Computed properties of Bi5Si3 (Pm-3m)

This crystal was modelled from Sb (Pm-3m) by replacing Sb by As, then replacing As by Si, then replacing 62.5% of the Si by Bi in an ordered pattern.

We optimised the atoms and lattice with plane-wave r2SCAN in VASP, keeping the symmetry. We then ran RPBE (GPAW) on the result. For comparison we relaxed it with PBEsol (VASP) and the machine-learned potential PET-OMat-S.

Computing times, on virtual CPUs of a shared server
Method | k-points | One run
r2SCAN (VASP) | 8×8×8 | not given
r2SCAN (GPAW) | 8×8×8 | 8.1 min on 8 CPUs
PBEsol (VASP) | 8×8×8 | not given
RPBE (GPAW) | 8×8×8 | 2.5 min on 2 CPUs
MS2 (GPAW) | 8×8×8 | 7.5 min on 8 CPUs
PET-OMat-S | n/a | under 1 s on 1 CPU
One run is the wall time to compute the 8-atom cell from scratch, at fixed geometry with those k-points, plus any analysis of its bands, orbitals and charges, which differs between methods.

A machine-learned potential finds that this structure, once disturbed, distorts and gains at least 43 meV per atom. The density of states is a broadened average over interpolated bands, and can be 20% or more from the value at the Fermi level itself.

Cubic, Pm-3m (No. 221), with a = 6.060 Å
Bi 1a (0, 0, 0), 3d (0, 0, 1/2), 1b (1/2, 1/2, 1/2)
Si 3c (0, 1/2, 1/2)

Method | Formation energy (eV/atom) | Volume per atom (Å³) | Density of states within 0.4 eV of E_F (states/eV per atom)
r2SCAN | 0.497 | 27.82 | 0.47
PBEsol | 0.385 | 27.10 | 0.49
PET-OMat-S | 0.453 | 28.22 | n/a
RPBE | n/a | n/a | 0.51

It has no band gap in r2SCAN, and the states at the Fermi level are mainly Bi p and Si p.

At 0 K, PET-OMat-S finds it unstable, with imaginary vibration at the zone centre (down to 59i cm⁻¹). In r2SCAN it is unstable against its elements.